Relaxed structures: Ca2YZn3

In Ca2YZn3, every Zn atom was replaced by Mg, Cu or Ga. Each began in the structure of Ca2YZn3, and the atoms and the lattice relaxed within its symmetry.

Ca2YZn3 (P4/mmm), relaxed in optB88-vdW (VASP):
{"group": "P4/mmm", "cell": {"a": 3.603, "c": 10.906}, "sites": [["Ca", "2g", 0, 0, 0.331], ["Y", "1a", 0, 0, 0], ["Zn", "1d", 0.5, 0.5, 0.5], ["Zn", "2h", 0.5, 0.5, 0.1566]]}

Ca2YZn3 (P4/mmm), relaxed in MS-B86bl (VASP):
{"group": "P4/mmm", "cell": {"a": 3.64, "c": 11.111}, "sites": [["Ca", "2g", 0, 0, 0.3297], ["Y", "1a", 0, 0, 0], ["Zn", "1d", 0.5, 0.5, 0.5], ["Zn", "2h", 0.5, 0.5, 0.1532]]}

Ca2YMg3 (P4/mmm), relaxed in PBEsol (our DFT code):
{"group": "P4/mmm", "cell": {"a": 3.831, "c": 11.828}, "sites": [["Ca", "2g", 0, 0, 0.3269], ["Mg", "1d", 0.5, 0.5, 0.5], ["Mg", "2h", 0.5, 0.5, 0.1555], ["Y", "1a", 0, 0, 0]]}

Ca2YMg3 (P4/mmm), relaxed in optB88-vdW (VASP):
{"group": "P4/mmm", "cell": {"a": 3.841, "c": 11.856}, "sites": [["Ca", "2g", 0, 0, 0.3274], ["Mg", "1d", 0.5, 0.5, 0.5], ["Mg", "2h", 0.5, 0.5, 0.1561], ["Y", "1a", 0, 0, 0]]}

Ca2YMg3 (P4/mmm), relaxed in MS-B86bl (VASP):
{"group": "P4/mmm", "cell": {"a": 3.906, "c": 12.166}, "sites": [["Ca", "2g", 0, 0, 0.3249], ["Mg", "1d", 0.5, 0.5, 0.5], ["Mg", "2h", 0.5, 0.5, 0.1527], ["Y", "1a", 0, 0, 0]]}

Ca2YCu3 (P4/mmm), relaxed in PBEsol (our DFT code):
{"group": "P4/mmm", "cell": {"a": 3.482, "c": 10.381}, "sites": [["Ca", "2g", 0, 0, 0.3313], ["Cu", "1d", 0.5, 0.5, 0.5], ["Cu", "2h", 0.5, 0.5, 0.1447], ["Y", "1a", 0, 0, 0]]}

Ca2YCu3 (P4/mmm), relaxed in optB88-vdW (VASP):
{"group": "P4/mmm", "cell": {"a": 3.51, "c": 10.518}, "sites": [["Ca", "2g", 0, 0, 0.3315], ["Cu", "1d", 0.5, 0.5, 0.5], ["Cu", "2h", 0.5, 0.5, 0.1486], ["Y", "1a", 0, 0, 0]]}

Ca2YCu3 (P4/mmm), relaxed in MS-B86bl (VASP):
{"group": "P4/mmm", "cell": {"a": 3.557, "c": 10.658}, "sites": [["Ca", "2g", 0, 0, 0.3297], ["Cu", "1d", 0.5, 0.5, 0.5], ["Cu", "2h", 0.5, 0.5, 0.1402], ["Y", "1a", 0, 0, 0]]}

Ca2YGa3 (P4/mmm), relaxed in PBEsol (our DFT code):
{"group": "P4/mmm", "cell": {"a": 3.578, "c": 10.764}, "sites": [["Ca", "2g", 0, 0, 0.3306], ["Ga", "1d", 0.5, 0.5, 0.5], ["Ga", "2h", 0.5, 0.5, 0.1572], ["Y", "1a", 0, 0, 0]]}

Ca2YGa3 (P4/mmm), relaxed in optB88-vdW (VASP):
{"group": "P4/mmm", "cell": {"a": 3.615, "c": 10.863}, "sites": [["Ca", "2g", 0, 0, 0.331], ["Ga", "1d", 0.5, 0.5, 0.5], ["Ga", "2h", 0.5, 0.5, 0.158], ["Y", "1a", 0, 0, 0]]}

Ca2YCu3 (P4/mmm), held on the lattice of Ca2YZn3, relaxed in r2SCAN (our DFT code):
{"group": "P4/mmm", "cell": {"a": 3.609, "c": 10.931}, "sites": [["Ca", "2g", 0, 0, 0.3303], ["Cu", "1d", 0.5, 0.5, 0.5], ["Cu", "2h", 0.5, 0.5, 0.1363], ["Y", "1a", 0, 0, 0]]}

Ca2YCu3 (P4/mmm), held on the lattice of Ca2YZn3, relaxed in PBEsol (our DFT code):
{"group": "P4/mmm", "cell": {"a": 3.566, "c": 10.816}, "sites": [["Ca", "2g", 0, 0, 0.3301], ["Cu", "1d", 0.5, 0.5, 0.5], ["Cu", "2h", 0.5, 0.5, 0.1368], ["Y", "1a", 0, 0, 0]]}

Ca2YCu3 (P4/mmm), held on the lattice of Ca2YZn3, relaxed in optB88-vdW (VASP):
{"group": "P4/mmm", "cell": {"a": 3.603, "c": 10.906}, "sites": [["Ca", "2g", 0, 0, 0.3303], ["Cu", "1d", 0.5, 0.5, 0.5], ["Cu", "2h", 0.5, 0.5, 0.1417], ["Y", "1a", 0, 0, 0]]}

Ca2YCu3 (P4/mmm), held on the lattice of Ca2YZn3, relaxed in MS-B86bl (VASP):
{"group": "P4/mmm", "cell": {"a": 3.644, "c": 11.117}, "sites": [["Ca", "2g", 0, 0, 0.3291], ["Cu", "1d", 0.5, 0.5, 0.5], ["Cu", "2h", 0.5, 0.5, 0.1325], ["Y", "1a", 0, 0, 0]]}
